Relaxed structures: Sr2H3NO6

The amount of Si in Sr2H3NO6 was varied, by putting it in place of one N atom in cells of 72 and 48 atoms. In each cell the atoms and the lattice relaxed.

Sr2H3NO6 (P-62m), relaxed in r2SCAN+D3(BJ):
{"group": "P-62m", "cell": {"a": 6.567, "c": 3.538}, "sites": [["H", "3g", 0, 0.6931, 0.5], ["N", "1a", 0, 0, 0], ["O", "3f", 0, 0.1906, 0], ["O", "3g", 0, 0.5464, 0.5], ["Sr", "2c", "1/3", "2/3", 0]]}

Sr2H3NO6 (P-62m), relaxed in HISS:
{"group": "P-62m", "cell": {"a": 6.591, "c": 3.551}, "sites": [["H", "3g", 0, 0.6908, 0.5], ["N", "1a", 0, 0, 0], ["O", "3f", 0, 0.1866, 0], ["O", "3g", 0, 0.5459, 0.5], ["Sr", "2c", "1/3", "2/3", 0]]}

Si substituting for N in Sr2H3NO6 (P-62m), 16.7% Si, spin-polarized, relaxed in r2SCAN:
{"group": "R3m", "cell": {"a": 11.442, "c": 21.535}, "sites": [["H", "9b", 0.1947, 0.0974, 0.4218], ["H", "9b", 0.1951, 0.0975, 0.2447], ["H", "9b", 0.2068, 0.1034, 0.9184], ["H", "9b", 0.207, 0.1035, 0.7484], ["H", "9b", 0.2086, 0.1043, 0.5847], ["H", "9b", 0.2087, 0.1044, 0.0821], ["N", "3a", 0, 0, 0.1627], ["N", "3a", 0, 0, 0.3335], ["N", "3a", 0, 0, 0.5039], ["N", "3a", 0, 0, 0.6663], ["N", "3a", 0, 0, 0.8335], ["O", "9b", 0.0632, 0.1263, 0.3335], ["O", "9b", 0.0632, 0.1263, 0.5039], ["O", "9b", 0.0632, 0.1264, 0.8336], ["O", "9b", 0.0632, 0.1264, 0.1627], ["O", "9b", 0.0632, 0.1265, 0.6663], ["O", "9b", 0.0786, 0.1572, 0], ["O", "9b", 0.1803, 0.3607, 0.7503], ["O", "9b", 0.1804, 0.3607, 0.2501], ["O", "9b", 0.1812, 0.3624, 0.4168], ["O", "9b", 0.1813, 0.3626, 0.5827], ["O", "9b", 0.1873, 0.3745, 0.9134], ["O", "9b", 0.1874, 0.3748, 0.0866], ["Si", "3a", 0, 0, 0.0001], ["Sr", "18c", 0, 0.3338, 0.1667], ["Sr", "18c", 0.0055, 0.3346, 0]]}

Si substituting for N in Sr2H3NO6 (P-62m), 16.7% Si, spin-polarized, relaxed in PBEsol:
{"group": "R3m", "cell": {"a": 11.393, "c": 21.338}, "sites": [["H", "9b", 0.194, 0.097, 0.4223], ["H", "9b", 0.1945, 0.0972, 0.2441], ["H", "9b", 0.2054, 0.1027, 0.9193], ["H", "9b", 0.2063, 0.1031, 0.7482], ["H", "9b", 0.2069, 0.1034, 0.0812], ["H", "9b", 0.2075, 0.1038, 0.5849], ["N", "3a", 0, 0, 0.1632], ["N", "3a", 0, 0, 0.3335], ["N", "3a", 0, 0, 0.5037], ["N", "3a", 0, 0, 0.6666], ["N", "3a", 0, 0, 0.833], ["O", "9b", 0.0636, 0.1271, 0.3335], ["O", "9b", 0.0636, 0.1272, 0.5037], ["O", "9b", 0.0636, 0.1272, 0.833], ["O", "9b", 0.0636, 0.1272, 0.1632], ["O", "9b", 0.0637, 0.1273, 0.6666], ["O", "9b", 0.0794, 0.1589, 0.0001], ["O", "9b", 0.1801, 0.3602, 0.2501], ["O", "9b", 0.1804, 0.3609, 0.7502], ["O", "9b", 0.1808, 0.3615, 0.4167], ["O", "9b", 0.1813, 0.3625, 0.5827], ["O", "9b", 0.1868, 0.3735, 0.9133], ["O", "9b", 0.187, 0.374, 0.0868], ["Si", "3a", 0, 0, 0.0001], ["Sr", "18c", 0.0006, 0.3335, 0.5], ["Sr", "18c", 0.0058, 0.3346, 0]]}

Si substituting for N in Sr2H3NO6 (P-62m), 16.7% Si, spin-polarized, relaxed in r2SCAN+D3(BJ):
{"group": "R3m", "cell": {"a": 11.389, "c": 21.42}, "sites": [["H", "9b", 0.1936, 0.0968, 0.4217], ["H", "9b", 0.1941, 0.0971, 0.2448], ["H", "9b", 0.206, 0.103, 0.7485], ["H", "9b", 0.2061, 0.1031, 0.9184], ["H", "9b", 0.2077, 0.1039, 0.5846], ["H", "9b", 0.2081, 0.104, 0.0818], ["N", "3a", 0, 0, 0.1626], ["N", "3a", 0, 0, 0.3335], ["N", "3a", 0, 0, 0.504], ["N", "3a", 0, 0, 0.6663], ["N", "3a", 0, 0, 0.8336], ["O", "9b", 0.0634, 0.1268, 0.3335], ["O", "9b", 0.0634, 0.1269, 0.504], ["O", "9b", 0.0635, 0.1269, 0.8337], ["O", "9b", 0.0635, 0.1269, 0.1625], ["O", "9b", 0.0635, 0.127, 0.6663], ["O", "9b", 0.0789, 0.1578, 0.0002], ["O", "9b", 0.1804, 0.3609, 0.7502], ["O", "9b", 0.1806, 0.3612, 0.25], ["O", "9b", 0.1815, 0.3629, 0.5827], ["O", "9b", 0.1815, 0.363, 0.4169], ["O", "9b", 0.1875, 0.375, 0.9135], ["O", "9b", 0.1878, 0.3755, 0.0866], ["Si", "3a", 0, 0, 0.0002], ["Sr", "18c", 0.0001, 0.3338, 0.1667], ["Sr", "18c", 0.0054, 0.3347, 0]]}

Si substituting for N in Sr2H3NO6 (P-62m), 16.7% Si, spin-polarized, relaxed in HSE06:
{"group": "R3m", "cell": {"a": 11.551, "c": 21.501}, "sites": [["H", "9b", 0.1999, 0.0999, 0.4214], ["H", "9b", 0.2, 0.1, 0.2454], ["H", "9b", 0.2077, 0.1039, 0.9157], ["H", "9b", 0.2088, 0.1044, 0.7491], ["H", "9b", 0.2091, 0.1045, 0.0847], ["H", "9b", 0.2097, 0.1048, 0.5841], ["N", "3a", 0, 0, 0.163], ["N", "3a", 0, 0, 0.3333], ["N", "3a", 0, 0, 0.503], ["N", "3a", 0, 0, 0.6669], ["N", "3a", 0, 0, 0.8337], ["O", "9b", 0.062, 0.1239, 0.3333], ["O", "9b", 0.062, 0.124, 0.503], ["O", "9b", 0.062, 0.124, 0.1628], ["O", "9b", 0.062, 0.124, 0.834], ["O", "9b", 0.062, 0.1241, 0.6669], ["O", "9b", 0.0773, 0.1546, 0.9999], ["O", "9b", 0.1805, 0.361, 0.2501], ["O", "9b", 0.1808, 0.3617, 0.7494], ["O", "9b", 0.1809, 0.3619, 0.4172], ["O", "9b", 0.1815, 0.3631, 0.5834], ["O", "9b", 0.1854, 0.3708, 0.9137], ["O", "9b", 0.1855, 0.371, 0.086], ["Si", "3a", 0, 0, 0.9999], ["Sr", "18c", 0, 0.3326, 0.5], ["Sr", "18c", 0.0054, 0.3376, 0]]}

Si substituting for N in Sr2H3NO6 (P-62m), 16.7% Si, spin-polarized, relaxed in HISS:
{"group": "R3m", "cell": {"a": 11.492, "c": 21.354}, "sites": [["H", "9b", 0.1996, 0.0998, 0.2461], ["H", "9b", 0.1997, 0.0999, 0.4208], ["H", "9b", 0.2074, 0.1037, 0.7491], ["H", "9b", 0.208, 0.104, 0.9138], ["H", "9b", 0.2086, 0.1043, 0.5837], ["H", "9b", 0.2096, 0.1048, 0.0865], ["N", "3a", 0, 0, 0.1627], ["N", "3a", 0, 0, 0.3333], ["N", "3a", 0, 0, 0.5025], ["N", "3a", 0, 0, 0.6668], ["N", "3a", 0, 0, 0.8347], ["O", "9b", 0.0618, 0.1236, 0.3333], ["O", "9b", 0.0618, 0.1236, 0.5025], ["O", "9b", 0.0618, 0.1236, 0.1623], ["O", "9b", 0.0618, 0.1237, 0.835], ["O", "9b", 0.0618, 0.1237, 0.6669], ["O", "9b", 0.077, 0.154, 0.9999], ["O", "9b", 0.1808, 0.3616, 0.7496], ["O", "9b", 0.181, 0.3621, 0.2501], ["O", "9b", 0.1816, 0.3631, 0.5834], ["O", "9b", 0.1817, 0.3633, 0.4171], ["O", "9b", 0.1856, 0.3712, 0.0857], ["O", "9b", 0.1856, 0.3713, 0.914], ["Si", "3a", 0, 0, 0], ["Sr", "18c", 0, 0.3325, 0.5], ["Sr", "18c", 0, 0.329, 0.3334]]}

Si substituting for N in Sr2H3NO6 (P-62m), 25% Si, spin-polarized, relaxed in r2SCAN:
{"group": "P-62m", "cell": {"a": 6.609, "c": 14.443}, "sites": [["H", "6i", 0, 0.6909, 0.3764], ["H", "6i", 0, 0.7021, 0.1311], ["N", "1b", 0, 0, 0.5], ["N", "2e", 0, 0, 0.2571], ["O", "3f", 0, 0.2357, 0], ["O", "3g", 0, 0.1895, 0.5], ["O", "6i", 0, 0.1895, 0.2571], ["O", "6i", 0, 0.545, 0.3772], ["O", "6i", 0, 0.5563, 0.1331], ["Si", "1a", 0, 0, 0], ["Sr", "2c", "1/3", "2/3", 0], ["Sr", "2d", "1/3", "2/3", 0.5], ["Sr", "4h", "1/3", "2/3", 0.253]]}

Si substituting for N in Sr2H3NO6 (P-62m), 25% Si, spin-polarized, relaxed in PBEsol:
{"group": "P-62m", "cell": {"a": 6.581, "c": 14.293}, "sites": [["H", "6i", 0, 0.6924, 0.3756], ["H", "6i", 0, 0.7038, 0.1288], ["N", "1b", 0, 0, 0.5], ["N", "2e", 0, 0, 0.2575], ["O", "3f", 0, 0.2385, 0], ["O", "3g", 0, 0.1907, 0.5], ["O", "6i", 0, 0.1907, 0.2577], ["O", "6i", 0, 0.5442, 0.3771], ["O", "6i", 0, 0.5558, 0.1334], ["Si", "1a", 0, 0, 0], ["Sr", "2c", "1/3", "2/3", 0], ["Sr", "2d", "1/3", "2/3", 0.5], ["Sr", "4h", "1/3", "2/3", 0.2523]]}

Si substituting for N in Sr2H3NO6 (P-62m), 25% Si, spin-polarized, relaxed in r2SCAN+D3(BJ):
{"group": "P-62m", "cell": {"a": 6.584, "c": 14.345}, "sites": [["H", "6i", 0, 0.6922, 0.3763], ["H", "6i", 0, 0.7032, 0.1304], ["N", "1b", 0, 0, 0.5], ["N", "2e", 0, 0, 0.2572], ["O", "3f", 0, 0.2365, 0], ["O", "3g", 0, 0.1901, 0.5], ["O", "6i", 0, 0.1901, 0.2572], ["O", "6i", 0, 0.5458, 0.3771], ["O", "6i", 0, 0.557, 0.133], ["Si", "1a", 0, 0, 0], ["Sr", "2c", "1/3", "2/3", 0], ["Sr", "2d", "1/3", "2/3", 0.5], ["Sr", "4h", "1/3", "2/3", 0.2527]]}

Si substituting for N in Sr2H3NO6 (P-62m), 25% Si, spin-polarized, relaxed in HISS:
{"group": "P-62m", "cell": {"a": 6.658, "c": 14.256}, "sites": [["H", "6i", 0, 0.6883, 0.3766], ["H", "6i", 0, 0.6962, 0.1368], ["N", "1b", 0, 0, 0.5], ["N", "2e", 0, 0, 0.2536], ["O", "3f", 0, 0.2301, 0], ["O", "3g", 0, 0.1848, 0.5], ["O", "6i", 0, 0.1848, 0.2532], ["O", "6i", 0, 0.5449, 0.3761], ["O", "6i", 0, 0.5541, 0.1297], ["Si", "1a", 0, 0, 0], ["Sr", "2c", "1/3", "2/3", 0], ["Sr", "2d", "1/3", "2/3", 0.5], ["Sr", "4h", "1/3", "2/3", 0.2518]]}
